Relaxed structures: PdNiSi2

In PdNiSi2, every Ni atom was replaced by Co or Ir. Each began in the structure of PdNiSi2, and the atoms and the lattice relaxed within its symmetry.

PdCoSi2 (P4mm), relaxed in PBEsol (VASP):
{"group": "P4mm", "cell": {"a": 3.166, "c": 14.915}, "sites": [["Co", "1a", 0, 0, 0.2227], ["Co", "1a", 0, 0, 0.8901], ["Co", "1b", 0.5, 0.5, 0.7816], ["Pd", "1a", 0, 0, 0.5622], ["Pd", "1b", 0.5, 0.5, 0.1087], ["Pd", "1b", 0.5, 0.5, 0.4429], ["Si", "1a", 0, 0, 0.042], ["Si", "1a", 0, 0, 0.3741], ["Si", "1a", 0, 0, 0.7336], ["Si", "1b", 0.5, 0.5, 0.2735], ["Si", "1b", 0.5, 0.5, 0.6306], ["Si", "1b", 0.5, 0.5, 0.9381]]}

PdCoSi2 (started in P4mm), relaxed in PBE (SIESTA):
{"group": "Pmm2", "cell": {"a": 3.197, "b": 3.206, "c": 15.13}, "sites": [["Co", "1a", 0, 0, 0.2227], ["Co", "1a", 0, 0, 0.8904], ["Co", "1d", 0.5, 0.5, 0.7818], ["Pd", "1a", 0, 0, 0.5629], ["Pd", "1d", 0.5, 0.5, 0.1083], ["Pd", "1d", 0.5, 0.5, 0.442], ["Si", "1a", 0, 0, 0.0419], ["Si", "1a", 0, 0, 0.3735], ["Si", "1a", 0, 0, 0.7334], ["Si", "1d", 0.5, 0.5, 0.2734], ["Si", "1d", 0.5, 0.5, 0.6311], ["Si", "1d", 0.5, 0.5, 0.9387]]}
